Relaxed structures: GeSi5

One point defect at a time was put into GeSi5: Si vacancy (site 1 of 5); Si vacancy (site 2 of 5). The perfect cell has 72 atoms. Its lattice was held, and the atoms relaxed.

GeSi5 (Cc), relaxed in r2SCAN:
{"group": "Cc", "cell": {"a": 6.707, "b": 11.618, "c": 6.708, "beta": 109.47}, "sites": [["Ge", "4a", 0.2916, 0.0839, 0.6248], ["Si", "4a", 0.1637, 0.0858, 0.2463], ["Si", "4a", 0.1651, 0.2526, 0.7516], ["Si", "4a", 0.1713, 0.4169, 0.2521], ["Si", "4a", 0.2916, 0.2508, 0.125], ["Si", "4a", 0.2917, 0.4169, 0.6251]]}

GeSi5 (Cc), relaxed in PBEsol:
{"group": "Cc", "cell": {"a": 6.696, "b": 11.599, "c": 6.697, "beta": 109.47}, "sites": [["Ge", "4a", 0.2916, 0.084, 0.6248], ["Si", "4a", 0.1635, 0.0859, 0.2461], ["Si", "4a", 0.165, 0.2527, 0.7517], ["Si", "4a", 0.1715, 0.4169, 0.2523], ["Si", "4a", 0.2916, 0.4169, 0.6252], ["Si", "4a", "7/24", 0.2509, 0.125]]}

A neutral Si vacancy (site 2 of 5) in GeSi5 (Cc), 72-atom cell, spin-polarized, relaxed in r2SCAN:
71
Lattice="0 -11.6178 0 -7.8252 5.8089 -6.3246 4.4715 0 -12.6492" pbc="T T T"
Si -1.634 -4.855 -17.402
Si -1.667 -0.993 -17.375
Si -1.605 2.96 -17.407
Si -2.77 -2.925 -16.606
Ge -2.774 0.99 -16.606
Si -2.775 4.852 -16.609
Si 0.594 -8.715 -14.3
Si 0.589 -4.832 -14.283
Si -2.817 -6.773 -14.246
Si -2.774 -2.935 -14.245
Si 0.532 -0.964 -14.236
Si -2.777 1.002 -14.212
Ge -0.55 -6.777 -13.452
Si -0.549 -2.916 -13.46
Si -0.549 0.988 -13.458
Si 2.79 -8.703 -13.436
Si -3.912 -4.842 -13.44
Si 2.784 -4.841 -13.44
Ge -3.912 -0.973 -13.444
Ge 2.796 -0.974 -13.436
Si -3.914 2.917 -13.44
Si 2.819 -8.688 -11.074
Si -3.951 -4.836 -11.076
Si 2.774 -4.837 -11.08
Si -0.545 -2.889 -11.081
Si -0.584 0.982 -11.082
Si -3.909 2.93 -11.075
Si -0.551 -6.806 -11.045
Si -3.91 -0.996 -11.048
Si 2.815 -0.996 -11.041
Si 1.682 -6.775 -10.276
Si -5.054 -2.903 -10.277
Si 1.677 -2.913 -10.273
Si -1.673 -0.965 -10.296
Ge -5.057 0.964 -10.276
Ge 1.679 0.975 -10.272
Si -1.691 2.906 -10.253
Si -5.019 4.844 -10.267
Ge -1.692 -4.846 -10.249
Si 1.684 -10.617 -7.876
Si -1.689 -8.717 -7.867
Si -5.056 -6.771 -7.895
Si 1.644 -6.774 -7.916
Si -5.023 -2.935 -7.918
Si 1.685 -2.937 -7.909
Si -1.699 -0.967 -7.932
Si -5.027 0.999 -7.884
Si -1.696 -4.839 -7.827
Si 0.546 -8.7 -7.108
Si -6.155 -4.842 -7.11
Si 0.544 -4.846 -7.108
Si -2.797 -2.885 -7.115
Ge -6.155 -0.974 -7.127
Ge 0.56 -0.974 -7.108
Si -2.795 0.957 -7.124
Si -6.156 2.917 -7.116
Ge -2.842 -6.788 -6.946
Si 0.477 -4.865 -4.751
Si -2.784 -2.884 -4.754
Si -2.812 0.973 -4.766
Si 0.525 -8.663 -4.749
Si 0.579 -0.999 -4.71
Ge -3.777 -4.97 -4.059
Si -0.657 -6.779 -3.95
Si -0.566 -2.908 -3.953
Ge -0.557 0.968 -3.951
Si -3.821 2.958 -4.028
Si -3.922 -0.966 -3.947
Si -0.552 -10.618 -1.556
Si -0.61 -6.772 -1.602
Si -0.551 -2.937 -1.59

A neutral Si vacancy (site 2 of 5) in GeSi5 (Cc), 72-atom cell, spin-polarized, relaxed in PBEsol:
71
Lattice="0 -11.5986 0 -7.8122 5.7993 -6.3144 4.4644 0 -12.6291" pbc="T T T"
Si -1.61 -4.849 -17.37
Si -1.675 -0.991 -17.365
Si -1.58 2.962 -17.375
Si -2.758 -2.924 -16.581
Ge -2.762 0.995 -16.581
Si -2.764 4.845 -16.587
Si 0.599 -8.701 -14.295
Si 0.592 -4.822 -14.274
Si -2.808 -6.762 -14.227
Si -2.769 -2.931 -14.223
Si 0.524 -0.961 -14.216
Si -2.771 1.001 -14.187
Si 2.789 -8.685 -13.423
Ge -0.541 -6.766 -13.434
Si -3.902 -4.837 -13.417
Si 2.782 -4.836 -13.428
Si -0.548 -2.916 -13.442
Ge -3.908 -0.972 -13.422
Ge 2.792 -0.973 -13.423
Si -0.547 0.995 -13.44
Si -3.905 2.915 -13.417
Si 2.822 -8.672 -11.063
Si -3.954 -4.826 -11.057
Si 2.774 -4.829 -11.069
Si -0.546 -2.891 -11.06
Si -0.587 0.988 -11.061
Si -3.909 2.924 -11.055
Si -0.552 -6.797 -11.024
Si -3.906 -0.996 -11.026
Si 2.814 -0.996 -11.029
Si 1.683 -6.763 -10.261
Si -5.064 -2.893 -10.262
Si 1.676 -2.909 -10.262
Si -1.667 -0.963 -10.28
Ge -5.066 0.958 -10.261
Ge 1.678 0.974 -10.26
Ge -1.699 -4.843 -10.219
Si -1.697 2.904 -10.223
Si -4.994 4.836 -10.219
Si 1.687 -10.6 -7.865
Si 1.636 -6.762 -7.904
Si -5.016 -2.933 -7.906
Si 1.687 -2.933 -7.901
Si -1.69 -0.967 -7.918
Si -5.02 0.999 -7.87
Si -1.696 -8.688 -7.836
Si -4.993 -6.76 -7.837
Si -1.705 -4.85 -7.792
Si 0.543 -8.69 -7.101
Si -6.134 -4.842 -7.094
Si 0.54 -4.832 -7.101
Si -2.791 -2.882 -7.101
Ge -6.168 -0.973 -7.146
Ge 0.568 -0.973 -7.089
Si -2.788 0.956 -7.112
Si -6.136 2.922 -7.1
Ge -2.794 -6.781 -6.744
Si -2.815 0.981 -4.755
Si 0.499 -8.629 -4.747
Si 0.451 -4.874 -4.749
Si -2.787 -2.887 -4.741
Si 0.594 -0.999 -4.686
Ge -3.721 -5.035 -4.081
Si -3.766 -8.575 -4.05
Si -0.799 -6.768 -4.032
Si -0.566 -2.906 -3.951
Si -3.926 -0.963 -3.947
Ge -0.556 0.968 -3.95
Si -0.639 -6.761 -1.66
Si -0.543 -10.6 -1.556
Si -0.543 -2.934 -1.592
